Relaxed structures: Ti7Al

In Ti7Al, one Al atom in 4 was replaced by Si or Ga. All runs used one cell of 32 atoms, in which the atoms and the lattice relaxed.

Ti7Al (Fm-3m), relaxed in r2SCAN+D3(BJ)-ATM:
{"group": "Fm-3m", "cell": {"a": 8.126}, "sites": [["Al", "4b", 0, 0, 0.5], ["Ti", "4a", 0, 0, 0], ["Ti", "24d", 0, 0.25, 0.25]]}

Si substituting for Al in Ti7Al (Fm-3m), 1 in 4, relaxed in r2SCAN:
{"group": "Pm-3m", "cell": {"a": 8.14}, "sites": [["Al", "3d", 0, 0, 0.5], ["Si", "1b", 0.5, 0.5, 0.5], ["Ti", "1a", 0, 0, 0], ["Ti", "3c", 0, 0.5, 0.5], ["Ti", "12i", 0, 0.2499, 0.2499], ["Ti", "12j", 0.255, 0.255, 0.5]]}

Si substituting for Al in Ti7Al (Fm-3m), 1 in 4, relaxed in PBEsol:
{"group": "Pm-3m", "cell": {"a": 8.053}, "sites": [["Al", "3d", 0, 0, 0.5], ["Si", "1b", 0.5, 0.5, 0.5], ["Ti", "1a", 0, 0, 0], ["Ti", "3c", 0, 0.5, 0.5], ["Ti", "12i", 0, 0.2499, 0.2499], ["Ti", "12j", 0.255, 0.255, 0.5]]}

Si substituting for Al in Ti7Al (Fm-3m), 1 in 4, relaxed in r2SCAN+D3(BJ)-ATM:
{"group": "Pm-3m", "cell": {"a": 8.1}, "sites": [["Al", "3d", 0, 0, 0.5], ["Si", "1b", 0.5, 0.5, 0.5], ["Ti", "1a", 0, 0, 0], ["Ti", "3c", 0, 0.5, 0.5], ["Ti", "12i", 0, 0.25, 0.25], ["Ti", "12j", 0.2546, 0.2546, 0.5]]}

Ga substituting for Al in Ti7Al (Fm-3m), 1 in 4, relaxed in r2SCAN:
{"group": "Pm-3m", "cell": {"a": 8.157}, "sites": [["Al", "3d", 0, 0, 0.5], ["Ga", "1b", 0.5, 0.5, 0.5], ["Ti", "1a", 0, 0, 0], ["Ti", "3c", 0, 0.5, 0.5], ["Ti", "12i", 0, 0.2502, 0.2502], ["Ti", "12j", 0.2507, 0.2507, 0.5]]}

Ga substituting for Al in Ti7Al (Fm-3m), 1 in 4, relaxed in PBEsol:
{"group": "Pm-3m", "cell": {"a": 8.069}, "sites": [["Al", "3d", 0, 0, 0.5], ["Ga", "1b", 0.5, 0.5, 0.5], ["Ti", "1a", 0, 0, 0], ["Ti", "3c", 0, 0.5, 0.5], ["Ti", "12i", 0, 0.2501, 0.2501], ["Ti", "12j", 0.2511, 0.2511, 0.5]]}

Ga substituting for Al in Ti7Al (Fm-3m), 1 in 4, relaxed in r2SCAN+D3(BJ)-ATM:
{"group": "Pm-3m", "cell": {"a": 8.118}, "sites": [["Al", "3d", 0, 0, 0.5], ["Ga", "1b", 0.5, 0.5, 0.5], ["Ti", "1a", 0, 0, 0], ["Ti", "3c", 0, 0.5, 0.5], ["Ti", "12i", 0, 0.2502, 0.2502], ["Ti", "12j", 0.2507, 0.2507, 0.5]]}
